Relaxed structures: MnZn

In MnZn, every Zn atom was replaced by Al, Ni or Au. Each began in the structure of MnZn, and the atoms and the lattice relaxed within its symmetry.

MnNi (Pm-3m), held on the lattice of MnZn, spin-polarized, relaxed in PBEsol (VASP):
{"group": "Pm-3m", "cell": {"a": 2.941}, "sites": [["Mn", "1a", 0, 0, 0], ["Ni", "1b", 0.5, 0.5, 0.5]]}
